Relaxed structures: Bi2TiAlO6

A uniaxial stress strained Bi2TiAlO6 along [010]. Positive strain is tensile. Indices refer to the conventional cell of the ordered crystal (Amm2). The atoms and the rest of the lattice relaxed, so that the only stress is the imposed one.

Bi2TiAlO6 (Amm2), -2% uniaxial strain along [010], spin-polarized, relaxed in PBEsol (VASP):
{"group": "Amm2", "cell": {"a": 7.774, "b": 5.369, "c": 5.619}, "sites": [["Al", "2a", 0, 0, 0.0514], ["Bi", "4c", 0.239, 0, 0.4866], ["O", "4c", 0.2409, 0, 0.0828], ["O", "4d", 0, 0.2367, 0.3342], ["O", "4e", 0.5, 0.24, 0.3196], ["Ti", "2b", 0.5, 0, 0.0479]]}

Bi2TiAlO6 (Amm2), -1% uniaxial strain along [010], spin-polarized, relaxed in PBEsol (VASP):
{"group": "Amm2", "cell": {"a": 7.75, "b": 5.424, "c": 5.606}, "sites": [["Al", "2a", 0, 0, 0.0498], ["Bi", "4c", 0.239, 0, 0.4863], ["O", "4c", 0.2409, 0, 0.0824], ["O", "4d", 0, 0.2359, 0.3348], ["O", "4e", 0.5, 0.239, 0.3211], ["Ti", "2b", 0.5, 0, 0.0465]]}

Bi2TiAlO6 (Amm2), +1% uniaxial strain along [010], spin-polarized, relaxed in PBEsol (VASP):
{"group": "Amm2", "cell": {"a": 7.7, "b": 5.533, "c": 5.583}, "sites": [["Al", "2a", 0, 0, 0.0463], ["Bi", "4c", 0.239, 0, 0.4861], ["O", "4c", 0.241, 0, 0.0815], ["O", "4d", 0, 0.2345, 0.336], ["O", "4e", 0.5, 0.2369, 0.3245], ["Ti", "2b", 0.5, 0, 0.043]]}

Bi2TiAlO6 (Amm2), +2% uniaxial strain along [010], spin-polarized, relaxed in PBEsol (VASP):
{"group": "Amm2", "cell": {"a": 7.67, "b": 5.588, "c": 5.575}, "sites": [["Al", "2a", 0, 0, 0.0446], ["Bi", "4c", 0.2391, 0, 0.4862], ["O", "4c", 0.241, 0, 0.0814], ["O", "4d", 0, 0.234, 0.3367], ["O", "4e", 0.5, 0.2362, 0.3257], ["Ti", "2b", 0.5, 0, 0.0411]]}

Bi2TiAlO6 (Amm2), +2% uniaxial strain along [010], other dimensions held, spin-polarized, relaxed in PBEsol (VASP):
{"group": "Amm2", "cell": {"a": 7.726, "b": 5.588, "c": 5.593}, "sites": [["Al", "2a", 0, 0, 0.0439], ["Bi", "4c", 0.2386, 0, 0.4827], ["O", "4c", 0.2405, 0, 0.0813], ["O", "4d", 0, 0.2337, 0.3372], ["O", "4e", 0.5, 0.2346, 0.3293], ["Ti", "2b", 0.5, 0, 0.0406]]}
